Relaxed structures: VWN2

A uniaxial stress strained VWN2 along [001]. Positive strain is tensile. Indices refer to the conventional cell of the ordered crystal (Pmm2). On the hexagonal axes of the simpler crystal in which V and W aren't told apart, [001] is of the type <10-10>. The atoms and the rest of the lattice relaxed, so that the only stress is the imposed one.

VWN2 (Pmm2), relaxed in PBE+rVV10L (VASP):
{"group": "Pmm2", "cell": {"a": 2.767, "b": 2.821, "c": 4.86}, "sites": [["N", "1a", 0, 0, 0.6732], ["N", "1b", 0, 0.5, 0.1611], ["V", "1c", 0.5, 0, 0.0036], ["W", "1d", 0.5, 0.5, 0.4954]]}

VWN2 (Pmm2), -0.8% uniaxial strain along [001], relaxed in r2SCAN (VASP):
{"group": "Pmm2", "cell": {"a": 2.764, "b": 2.822, "c": 4.815}, "sites": [["N", "1a", 0, 0, 0.6728], ["N", "1b", 0, 0.5, 0.1611], ["V", "1c", 0.5, 0, 0.0037], ["W", "1d", 0.5, 0.5, 0.4958]]}

VWN2 (Pmm2), -0.8% uniaxial strain along [001], relaxed in PBE (GPAW):
{"group": "Pmm2", "cell": {"a": 2.775, "b": 2.832, "c": 4.833}, "sites": [["N", "1a", 0, 0, 0.6713], ["N", "1b", 0, 0.5, 0.1626], ["V", "1c", 0.5, 0, 0.0037], ["W", "1d", 0.5, 0.5, 0.4958]]}

VWN2 (Pmm2), -0.8% uniaxial strain along [001], relaxed in PBE+rVV10L (VASP):
{"group": "Pmm2", "cell": {"a": 2.77, "b": 2.826, "c": 4.821}, "sites": [["N", "1a", 0, 0, 0.6731], ["N", "1b", 0, 0.5, 0.1608], ["V", "1c", 0.5, 0, 0.0036], ["W", "1d", 0.5, 0.5, 0.4959]]}

VWN2 (Pmm2), -0.8% uniaxial strain along [001], relaxed in LAK (VASP):
{"group": "Pmm2", "cell": {"a": 2.781, "b": 2.833, "c": 4.844}, "sites": [["N", "1a", 0, 0, 0.6715], ["N", "1b", 0, 0.5, 0.1624], ["V", "1c", 0.5, 0, 0.0039], ["W", "1d", 0.5, 0.5, 0.4955]]}

VWN2 (Pmm2), -1.6% uniaxial strain along [001], relaxed in r2SCAN (VASP):
{"group": "Pmm2", "cell": {"a": 2.768, "b": 2.827, "c": 4.776}, "sites": [["N", "1a", 0, 0, 0.6727], ["N", "1b", 0, 0.5, 0.1608], ["V", "1c", 0.5, 0, 0.0036], ["W", "1d", 0.5, 0.5, 0.4962]]}

VWN2 (Pmm2), -1.6% uniaxial strain along [001], relaxed in PBE (GPAW):
{"group": "Pmm2", "cell": {"a": 2.779, "b": 2.837, "c": 4.794}, "sites": [["N", "1a", 0, 0, 0.6711], ["N", "1b", 0, 0.5, 0.1623], ["V", "1c", 0.5, 0, 0.0037], ["W", "1d", 0.5, 0.5, 0.4963]]}

VWN2 (Pmm2), -1.6% uniaxial strain along [001], relaxed in PBE+rVV10L (VASP):
{"group": "Pmm2", "cell": {"a": 2.774, "b": 2.831, "c": 4.782}, "sites": [["N", "1a", 0, 0, 0.6729], ["N", "1b", 0, 0.5, 0.1605], ["V", "1c", 0.5, 0, 0.0036], ["W", "1d", 0.5, 0.5, 0.4963]]}

VWN2 (Pmm2), -1.6% uniaxial strain along [001], relaxed in LAK (VASP):
{"group": "Pmm2", "cell": {"a": 2.785, "b": 2.838, "c": 4.805}, "sites": [["N", "1a", 0, 0, 0.6715], ["N", "1b", 0, 0.5, 0.1622], ["V", "1c", 0.5, 0, 0.0036], ["W", "1d", 0.5, 0.5, 0.496]]}

VWN2 (Pmm2), -2.4% uniaxial strain along [001], relaxed in r2SCAN (VASP):
{"group": "Pmm2", "cell": {"a": 2.771, "b": 2.832, "c": 4.738}, "sites": [["N", "1a", 0, 0, 0.6725], ["N", "1b", 0, 0.5, 0.1605], ["V", "1c", 0.5, 0, 0.0036], ["W", "1d", 0.5, 0.5, 0.4968]]}

VWN2 (Pmm2), -2.4% uniaxial strain along [001], relaxed in PBE (GPAW):
{"group": "Pmm2", "cell": {"a": 2.782, "b": 2.843, "c": 4.755}, "sites": [["N", "1a", 0, 0, 0.671], ["N", "1b", 0, 0.5, 0.1619], ["V", "1c", 0.5, 0, 0.0037], ["W", "1d", 0.5, 0.5, 0.4968]]}

VWN2 (Pmm2), -2.4% uniaxial strain along [001], relaxed in PBE+rVV10L (VASP):
{"group": "Pmm2", "cell": {"a": 2.778, "b": 2.837, "c": 4.743}, "sites": [["N", "1a", 0, 0, 0.6727], ["N", "1b", 0, 0.5, 0.1601], ["V", "1c", 0.5, 0, 0.0036], ["W", "1d", 0.5, 0.5, 0.4969]]}

VWN2 (Pmm2), -2.4% uniaxial strain along [001], relaxed in LAK (VASP):
{"group": "Pmm2", "cell": {"a": 2.789, "b": 2.844, "c": 4.766}, "sites": [["N", "1a", 0, 0, 0.6713], ["N", "1b", 0, 0.5, 0.162], ["V", "1c", 0.5, 0, 0.0034], ["W", "1d", 0.5, 0.5, 0.4966]]}

VWN2 (Pmm2), -2.4% uniaxial strain along [001], other dimensions held, relaxed in r2SCAN (VASP):
{"group": "Pmm2", "cell": {"a": 2.76, "b": 2.817, "c": 4.738}, "sites": [["N", "1a", 0, 0, 0.673], ["N", "1b", 0, 0.5, 0.1601], ["V", "1c", 0.5, 0, 0.0036], ["W", "1d", 0.5, 0.5, 0.4966]]}

VWN2 (Pmm2), -2.4% uniaxial strain along [001], other dimensions held, relaxed in PBE (GPAW):
{"group": "Pmm2", "cell": {"a": 2.771, "b": 2.827, "c": 4.755}, "sites": [["N", "1a", 0, 0, 0.6715], ["N", "1b", 0, 0.5, 0.1616], ["V", "1c", 0.5, 0, 0.0037], ["W", "1d", 0.5, 0.5, 0.4967]]}

VWN2 (Pmm2), -2.4% uniaxial strain along [001], other dimensions held, relaxed in PBE+rVV10L (VASP):
{"group": "Pmm2", "cell": {"a": 2.767, "b": 2.821, "c": 4.743}, "sites": [["N", "1a", 0, 0, 0.6732], ["N", "1b", 0, 0.5, 0.1598], ["V", "1c", 0.5, 0, 0.0036], ["W", "1d", 0.5, 0.5, 0.4967]]}

VWN2 (Pmm2), -2.4% uniaxial strain along [001], other dimensions held, relaxed in LAK (VASP):
{"group": "Pmm2", "cell": {"a": 2.777, "b": 2.829, "c": 4.766}, "sites": [["N", "1a", 0, 0, 0.6718], ["N", "1b", 0, 0.5, 0.1615], ["V", "1c", 0.5, 0, 0.0035], ["W", "1d", 0.5, 0.5, 0.4965]]}
